V2NbIr3 (P4/mmm)

V2NbIr3 was derived from V2MoIr3 (P4/mmm) by replacing Mo by Nb.

The geometry is from PBEsol (our DFT code, 420 eV cutoff) under symmetry constraints. Values from the hybrid HSE06 (our DFT code), the machine-learned potential SevenNet-0 and r2SCAN (our DFT code) follow a separate relaxation.

Computing times, on virtual CPUs of a shared AMD EPYC server
Method | k-points | One run
PBEsol (our DFT code) | 14×14×4 | 40 s on 1 CPU
r2SCAN+SOC (VASP) | 14×14×4 | not given
r2SCAN (our DFT code) | 14×14×4 | 34 s on 1 CPU
TM (VASP) | 14×14×4 | not given
HSE06 (our DFT code) | 11×11×3 | 40 s on 4 CPUs
HSEsol (our DFT code) | 11×11×3 | 34 s on 4 CPUs
RPA@PBEsol (VASP) | n/a | not given
SevenNet-0 | n/a | under 1 s on 1 CPU
One run is the wall time to compute the 6-atom cell from scratch, at fixed geometry with those k-points, plus any analysis of its bands, orbitals and charges, which differs between methods. The RPA's time for a cell covers about twenty starts of its program, on the primitive cell and several k-meshes, which count as one run.

HSE06 tends to make a metal's bands too wide and its moments too large, so a GGA is often nearer to measurement. The density of states is a broadened average over interpolated bands, and can be 20% or more from the value at the Fermi level itself.

Formation energy (eV/atom): PBEsol gives −0.511, HSE06 gives −0.607, SevenNet-0 gives −0.502, r2SCAN gives −0.568
Volume per atom (Å³): PBEsol gives 14.13, HSE06 gives 14.16, SevenNet-0 gives 14.83, r2SCAN gives 14.35
Bulk modulus (GPa): PBEsol gives 294, HSE06 gives 301, SevenNet-0 gives 255, r2SCAN gives 288
Density of states at E_F (states/eV per atom): PBEsol gives 1.01, HSE06 gives 0.81, r2SCAN gives 0.99
Shear modulus (GPa): PBEsol gives 129, HSE06 gives 122, SevenNet-0 gives 48, r2SCAN gives 121
Debye temperature from elasticity (K): PBEsol gives 402, HSE06 gives 392, SevenNet-0 gives 252, r2SCAN gives 391
Highest phonon at Γ (cm⁻¹): PBEsol gives 297, HSE06 gives 315, SevenNet-0 gives 258, r2SCAN gives 297

It has no band gap in PBEsol, and the states at the Fermi level are mainly V d and Ir d. It has none in HSE06 or HSEsol either.

At 0 K, PBEsol finds no imaginary vibration at the zone centre, though SevenNet-0 finds it unstable, with imaginary vibration in a supercell of 24 atoms (down to 86i cm⁻¹). The RPA's numerical error is about 5 meV per atom in a crystal with a clear gap and 15 in one without (40 in a magnetic metal), or at times three times that, so it doesn't resolve smaller differences. In RPA@PBEsol (VASP), at the PBEsol geometry and so with some strain energy, this crystal's formation energy from the elements is −0.549 eV/atom.

The crystal is tetragonal (P4/mmm). Its primitive cell in extended XYZ format, in Å:
6
Lattice="2.7665 0 0 0 2.7665 0 0 0 11.0778" pbc="T T T"
V 0 0 3.746
V 0 0 7.332
Nb 0 0 0
Ir 1.383 1.383 5.539
Ir 1.383 1.383 2.031
Ir 1.383 1.383 9.047